WSbF (P-6m2)

This crystal was modelled from WPCl (P-6m2; itself made from WSe2 by substitution) by replacing Cl by F, then replacing P by Sb.

How was it computed?
The geometry is from rev-vdW-DF2 (VASP, 520 eV cutoff) under symmetry constraints. Single-point runs followed with LAK (VASP).

Computing times, on virtual CPUs of a shared server
Method | k-points | One run
rev-vdW-DF2 (VASP) | 14×14×3 | 2.8 min on 1 CPU
LAK (VASP) | 14×14×3 | 9 min on 1 CPU
One run is the wall time to compute the 6-atom cell from scratch, at fixed geometry with those k-points, plus any analysis of its bands, orbitals and charges, which differs between methods.

A machine-learned potential finds that this structure, once disturbed, distorts and gains at least 378 meV per atom. The density of states is a broadened average over interpolated bands, and can be 20% or more from the value at the Fermi level itself.

Where are the atoms?
The crystal is hexagonal (P-6m2). Its primitive cell in POSCAR format:
WSbF
1.0
3.0247 0 0
-1.5123 2.6194 0
0 0 13.6305
Sb F W
2 2 2
Direct
0.3333 0.6667 0.1657
0.3333 0.6667 0.8343
0 0 0.6138
0 0 0.3862
0.3333 0.6667 0.5
0 0 0

What does the calculation predict?
Method | Formation energy (eV/atom) | Volume per atom (Å³) | Density of states at E_F (states/eV per atom)
rev-vdW-DF2 | −0.140 | 18.00 | 1.04
LAK | n/a | n/a | 0.69

It has no band gap in rev-vdW-DF2, and the states at the Fermi level are mainly W d.